Ta4MnNb5Ni2 (C2/m)

This crystal was built from Ta2V3Ni (R-3m) by replacing V by Nb, then replacing 16.7% of the Nb by Mn in an ordered pattern.

We optimised the atoms and lattice with plane-wave r2SCAN in our DFT code, keeping the symmetry. For comparison we relaxed it with the hybrid HSE06 (our DFT code) and PBEsol (our DFT code).

Computing times, on virtual CPUs of a shared AMD EPYC server
Method | k-points | One run
r2SCAN (our DFT code) | 7×7×7 | 1.7 min on 2 CPUs
r2SCAN (VASP) | 7×7×7 | not given
PBEsol (our DFT code) | 7×7×7 | 2.3 min on 1 CPU
r2SCAN (our DFT code, second run) | 7×7×7 | 85 s on 2 CPUs
HSE06 (our DFT code) | 7×7×7 | 1.7 min on 16 CPUs
One run is the wall time to compute the 12-atom cell from scratch, at fixed geometry with those k-points, plus any analysis of its bands, orbitals and charges, which differs between methods.

The properties listed below are for a state with no moment on Mn or Ni. The formation energy's elemental references include antiferromagnetic fcc Mn. HSE06 tends to make a metal's bands too wide and its moments too large, so a GGA is often nearer to measurement. The density of states is a broadened average over interpolated bands, and can be 20% or more from the value at the Fermi level itself.

Property | Method and value
Formation energy (eV/atom) | r2SCAN gives 0.082, HSE06 gives 0.189, PBEsol gives 0.039
Volume per atom (Å³) | r2SCAN gives 16.39, HSE06 gives 16.32, PBEsol gives 16.06
Bulk modulus (GPa) | PBEsol gives 205
Density of states within 0.4 eV of E_F (states/eV per atom) | r2SCAN gives 1.00, HSE06 gives 0.68, PBEsol gives 1.08
Shear modulus (GPa) | PBEsol gives 68

It has no band gap in r2SCAN. It has none in HSE06 either.

At 0 K, PBEsol finds no imaginary vibration at the zone centre. In r2SCAN it is unstable against its elements.

The crystal is monoclinic (C2/m). Its primitive cell in extended XYZ format, in Å:
12
Lattice="-2.6229 4.4056 -0.0666 2.6229 4.4056 -0.0666 -2.6229 1.5959 -8.5331" pbc="T T T"
Mn 0 4.501 -6.45
Nb 0 1.5 -2.15
Nb -1.311 2.298 -6.416
Nb 1.311 3.703 -2.183
Nb -1.311 6.704 -6.483
Nb -1.311 3.703 -2.183
Ni -2.623 10.36 -8.62
Ni 0 3.048 -4.346
Ta 0 5.834 -3.956
Ta -2.623 4.577 -8.043
Ta 0 5.978 -0.477
Ta -2.623 4.425 -4.856